Relaxed structures: GaN

A uniaxial stress strained GaN along [111]. Positive strain is tensile. The atoms and the rest of the lattice relaxed, so that the only stress is the imposed one.

GaN (F-43m), relaxed in WC (ABINIT):
{"group": "F-43m", "cell": {"a": 4.504}, "sites": [["Ga", "4a", 0, 0, 0], ["N", "4d", 0.25, 0.25, 0.75]]}

GaN (F-43m), relaxed in TM (VASP):
{"group": "F-43m", "cell": {"a": 4.503}, "sites": [["Ga", "4a", 0, 0, 0], ["N", "4d", 0.25, 0.25, 0.75]]}

GaN (F-43m), +0.75% uniaxial strain along [111], relaxed in r2SCAN (VASP):
{"group": "R3m", "cell": {"a": 3.182, "c": 7.864}, "sites": [["Ga", "3a", 0, 0, 0.9996], ["N", "3a", 0, 0, 0.7504]]}

GaN (F-43m), +0.75% uniaxial strain along [111], relaxed in PBEsol (Quantum ESPRESSO):
{"group": "R3m", "cell": {"a": 3.177, "c": 7.851}, "sites": [["Ga", "3a", 0, 0, 0.0004], ["N", "3a", 0, 0, 0.2496]]}

GaN (F-43m), +0.75% uniaxial strain along [111], relaxed in WC (ABINIT):
{"group": "R3m", "cell": {"a": 3.181, "c": 7.86}, "sites": [["Ga", "3a", 0, 0, 0.9996], ["N", "3a", 0, 0, 0.7504]]}

GaN (F-43m), +0.75% uniaxial strain along [111], relaxed in TM (VASP):
{"group": "R3m", "cell": {"a": 3.179, "c": 7.859}, "sites": [["Ga", "3a", 0, 0, 0.0003], ["N", "3a", 0, 0, 0.2497]]}

GaN (F-43m), +1.5% uniaxial strain along [111], relaxed in r2SCAN (VASP):
{"group": "R3m", "cell": {"a": 3.178, "c": 7.922}, "sites": [["Ga", "3a", 0, 0, 0.9992], ["N", "3a", 0, 0, 0.7508]]}

GaN (F-43m), +1.5% uniaxial strain along [111], relaxed in WC (ABINIT):
{"group": "R3m", "cell": {"a": 3.177, "c": 7.918}, "sites": [["Ga", "3a", 0, 0, 0.0008], ["N", "3a", 0, 0, 0.2492]]}

GaN (F-43m), +1.5% uniaxial strain along [111], relaxed in TM (VASP):
{"group": "R3m", "cell": {"a": 3.175, "c": 7.917}, "sites": [["Ga", "3a", 0, 0, 0.0009], ["N", "3a", 0, 0, 0.2491]]}

GaN (F-43m), +2.25% uniaxial strain along [111], relaxed in r2SCAN (VASP):
{"group": "R3m", "cell": {"a": 3.175, "c": 7.981}, "sites": [["Ga", "3a", 0, 0, 0.9988], ["N", "3a", 0, 0, 0.7512]]}

GaN (F-43m), +2.25% uniaxial strain along [111], relaxed in PBEsol (Quantum ESPRESSO):
{"group": "R3m", "cell": {"a": 3.169, "c": 7.968}, "sites": [["Ga", "3a", 0, 0, 0.9988], ["N", "3a", 0, 0, 0.7512]]}

GaN (F-43m), +2.25% uniaxial strain along [111], relaxed in WC (ABINIT):
{"group": "R3m", "cell": {"a": 3.173, "c": 7.977}, "sites": [["Ga", "3a", 0, 0, 0.9988], ["N", "3a", 0, 0, 0.7512]]}

GaN (F-43m), +2.25% uniaxial strain along [111], relaxed in TM (VASP):
{"group": "R3m", "cell": {"a": 3.172, "c": 7.976}, "sites": [["Ga", "3a", 0, 0, 0.9987], ["N", "3a", 0, 0, 0.7513]]}

GaN (F-43m), +2.25% uniaxial strain along [111], other dimensions held, relaxed in r2SCAN (VASP):
{"group": "R3m", "cell": {"a": 3.186, "c": 7.981}, "sites": [["Ga", "3a", 0, 0, 0.999], ["N", "3a", 0, 0, 0.751]]}

GaN (F-43m), +2.25% uniaxial strain along [111], other dimensions held, relaxed in PBEsol (Quantum ESPRESSO):
{"group": "R3m", "cell": {"a": 3.181, "c": 7.968}, "sites": [["Ga", "3a", 0, 0, 0.999], ["N", "3a", 0, 0, 0.751]]}

GaN (F-43m), +2.25% uniaxial strain along [111], other dimensions held, relaxed in WC (ABINIT):
{"group": "R3m", "cell": {"a": 3.185, "c": 7.977}, "sites": [["Ga", "3a", 0, 0, 0.001], ["N", "3a", 0, 0, 0.249]]}

GaN (F-43m), +2.25% uniaxial strain along [111], other dimensions held, relaxed in TM (VASP):
{"group": "R3m", "cell": {"a": 3.184, "c": 7.976}, "sites": [["Ga", "3a", 0, 0, 0.9988], ["N", "3a", 0, 0, 0.7512]]}
